Relaxed structures: AgBiTe2

In AgBiTe2, every Bi atom was replaced by In or Sb. Each began in the structure of AgBiTe2, and the atoms and the lattice relaxed within its symmetry.

AgInTe2 (R-3m), held on the lattice of AgBiTe2, relaxed in PBEsol (VASP):
{"group": "R-3m", "cell": {"a": 4.35, "c": 20.593}, "sites": [["Ag", "3a", 0, 0, 0], ["In", "3b", 0, 0, 0.5], ["Te", "6c", 0, 0, 0.2545]]}

AgInTe2 (R-3m), held on the lattice of AgBiTe2, relaxed in r2SCAN (VASP):
{"group": "R-3m", "cell": {"a": 4.408, "c": 21.117}, "sites": [["Ag", "3a", 0, 0, 0], ["In", "3b", 0, 0, 0.5], ["Te", "6c", 0, 0, 0.2509]]}
